Relaxed structures: TiMoN2

In TiMoN2, every Ti atom was replaced by Zr, Ru or W. Each began in the structure of TiMoN2, and the atoms and the lattice relaxed within its symmetry.

TiMoN2 (R-3m), unstable to distortion according to a learned potential, relaxed in r2SCAN (VASP):
{"group": "R-3m", "cell": {"a": 2.997, "c": 15.102}, "sites": [["Mo", "3b", 0, 0, 0.5], ["N", "6c", 0, 0, 0.2557], ["Ti", "3a", 0, 0, 0]]}

ZrMoN2 (R-3m), unstable to distortion according to a learned potential, relaxed in r2SCAN (VASP):
{"group": "R-3m", "cell": {"a": 3.198, "c": 14.979}, "sites": [["Mo", "3b", 0, 0, 0.5], ["N", "6c", 0, 0, 0.2501], ["Zr", "3a", 0, 0, 0]]}

RuMoN2 (R-3m), unstable to distortion according to a learned potential, relaxed in r2SCAN (VASP):
{"group": "R-3m", "cell": {"a": 3.183, "c": 13.516}, "sites": [["Mo", "3b", 0, 0, 0.5], ["N", "6c", 0, 0, 0.2522], ["Ru", "3a", 0, 0, 0]]}

WMoN2 (R-3m), unstable to distortion according to a learned potential, relaxed in r2SCAN (VASP):
{"group": "R-3m", "cell": {"a": 3.246, "c": 13.37}, "sites": [["Mo", "3b", 0, 0, 0.5], ["N", "6c", 0, 0, 0.2533], ["W", "3a", 0, 0, 0]]}

WMoN2 (R-3m), unstable to distortion according to a learned potential, relaxed in PBEsol (Quantum ESPRESSO):
{"group": "R-3m", "cell": {"a": 3.208, "c": 13.366}, "sites": [["Mo", "3b", 0, 0, 0.5], ["N", "6c", 0, 0, 0.2521], ["W", "3a", 0, 0, 0]]}

RuMoN2 (R-3m), held on the lattice of TiMoN2, relaxed in r2SCAN (VASP):
{"group": "R-3m", "cell": {"a": 2.997, "c": 15.103}, "sites": [["Mo", "3b", 0, 0, 0.5], ["N", "6c", 0, 0, 0.2512], ["Ru", "3a", 0, 0, 0]]}

RuMoN2 (R-3m), held on the lattice of TiMoN2, relaxed in PBEsol (Quantum ESPRESSO):
{"group": "R-3m", "cell": {"a": 2.977, "c": 14.911}, "sites": [["Mo", "3b", 0, 0, 0.5], ["N", "6c", 0, 0, 0.252], ["Ru", "3a", 0, 0, 0]]}
